Sn4PbGeSe6 (C2/m)

Sn4PbGeSe6 was built from Sn2GeTe3 (P-3m1) by replacing 50% of the Ge by Pb in an ordered pattern, then replacing Te by Se.

The geometry is from r2SCAN (VASP, 500 eV cutoff) under symmetry constraints. Values from LDA (VASP) and the machine-learned potential PET-OMAD-S follow a separate relaxation.

Computing times, on virtual CPUs of a shared server
Method | k-points | One run
r2SCAN (VASP) | 5×3×5 | not given
r2SCAN (GPAW) | 5×3×5 | 10 min on 8 CPUs
LDA (VASP) | 5×3×5 | not given
rSCAN (VASP) | 5×3×5 | not given
HSEsol (VASP) | 3×2×3 | not given
PET-OMAD-S | n/a | under 1 s on 1 CPU
One run is the wall time to compute the 12-atom cell from scratch, at fixed geometry with those k-points, plus any analysis of its bands, orbitals and charges, which differs between methods.

A machine-learned potential finds that this structure, once disturbed, distorts and gains at least 6 meV per atom. A review of the runs doubts the band gap from LDA (CP2K), as the k-points may have missed a band edge, or a crossing of bands.

Property | Method and value
Formation energy (eV/atom) | r2SCAN gives −0.400, LDA gives −0.409, PET-OMAD-S gives −0.415
Volume per atom (Å³) | r2SCAN gives 26.87, LDA gives 25.20, PET-OMAD-S gives 25.85
Bulk modulus (GPa) | PET-OMAD-S gives 53

It has no band gap in r2SCAN. Local-orbital LDA in the program CP2K disagrees on the band gap, giving 0.37 eV.

At 0 K, PET-OMAD-S finds it unstable, with imaginary vibration at the zone centre (down to 42i cm⁻¹).

The crystal is monoclinic (C2/m). Its primitive cell in extended XYZ format, in Å:
12
Lattice="3.6603 0 -2.1133 3.7043 -0.0189 6.416 -3.6686 -10.2864 -2.1276" pbc="T T T"
Pb 3.689 -5.157 2.163
Ge 0.007 -5.148 0.012
Sn 2.425 -1.784 -0.027
Sn 2.495 -1.717 4.321
Sn 1.223 -8.598 2.119
Sn 1.249 -8.511 -2.062
Se 2.394 -6.775 -0.079
Se -1.154 -6.844 -1.998
Se 1.167 -3.451 2.022
Se 1.28 -3.521 -2.01
Se 3.649 -10.279 2.093
Se 3.73 -0.036 2.233

Sn has 6 Se at 2.87 to 3.17 Å; Ge has 6 Se at 2.88 to 2.89 Å; Pb has 6 Se at 3.05 Å.